Crystal record: SnCd3Zn2O6 (P3m1)

This crystal was derived from MgCd3Zn2O6 (P3m1; itself made from ZnO by substitution) by rearranging the Mg and Zn atoms into a pattern of space group P3m1, then replacing Mg by Sn.

Method
Structure relaxed by PBE in the program VASP. Relaxed separately: the machine-learned potential MACE-MPA-0.

Computing times, on virtual CPUs of a shared server
Method | k-points | One run
PBE (VASP) | 11×11×1 | 1.8 min on 12 CPUs
r2SCAN (VASP) | 11×11×1 | 27 min on 16 CPUs
MACE-MPA-0 | n/a | under 1 s on 1 CPU
One run is the wall time to compute the 24-atom cell from scratch, at fixed geometry with those k-points, plus any analysis of its bands, orbitals and charges, which differs between methods.

A machine-learned potential finds that this structure, once disturbed, distorts and gains at least 42 meV per atom. The density of states is a broadened average over interpolated bands, and can be 20% or more from the value at the Fermi level itself.

Properties
Method | Formation energy (eV/atom) | Volume per atom (Å³) | Density of states within 0.4 eV of E_F (states/eV per atom)
PBE | −1.084 | 15.85 | 0.06
MACE-MPA-0 | −1.231 | 15.64 | n/a

It has no band gap in PBE, and the states at the Fermi level are mainly O p and Sn s.

Stability
At 0 K, MACE-MPA-0 finds it unstable, with imaginary vibration at the zone centre (down to 32i cm⁻¹).

Structure
The crystal is trigonal (P3m1). Its primitive cell in extended XYZ format, in Å:
24
Lattice="1.7606 3.0495 0 1.7606 -3.0495 0 0 0 -35.4329" pbc="T T T"
O 1.761 1.017 -5.364
O 1.761 1.017 -23.059
O 1.761 -1.017 -2.267
O 1.761 -1.017 -19.978
O 1.761 1.017 -11.3
O 1.761 1.017 -28.043
O 1.761 -1.017 -8.778
O 1.761 -1.017 -25.563
O 1.761 1.017 -17.47
O 1.761 1.017 -34.178
O 1.761 -1.017 -14.367
O 1.761 -1.017 -31.092
Sn 1.761 -1.017 -6.431
Sn 1.761 -1.017 -35.271
Zn 1.761 -1.017 -23.567
Zn 1.761 -1.017 -18
Zn 1.761 1.017 -9.349
Zn 1.761 1.017 -26.052
Cd 1.761 1.017 -3.088
Cd 1.761 1.017 -20.8
Cd 1.761 1.017 -15.229
Cd 1.761 1.017 -31.898
Cd 1.761 -1.017 -12.159
Cd 1.761 -1.017 -28.839